Relaxed structures: AlAs

One point defect at a time was put into AlAs: Al vacancy; As vacancy. The perfect cell has 54 atoms. Its lattice was held, and the atoms relaxed.

A neutral As vacancy in AlAs (F-43m), 54-atom cell, spin-polarized, relaxed in PBE (Quantum ESPRESSO):
{"group": "F-43m", "cell": {"a": 17.201}, "sites": [["Al", "4d", 0.25, 0.25, 0.75], ["Al", "16e", 0.0768, 0.0768, 0.0768], ["Al", "16e", 0.0831, 0.0831, 0.4169], ["Al", "24g", 0.0836, 0.25, 0.25], ["Al", "48h", 0.0835, 0.0835, 0.7503], ["As", "16e", 0.1665, 0.1665, 0.3335], ["As", "16e", 0.1667, 0.1667, 0.6667], ["As", "24f", 0, 0, 0.3331], ["As", "48h", 0.0002, 0.1649, 0.1649]]}
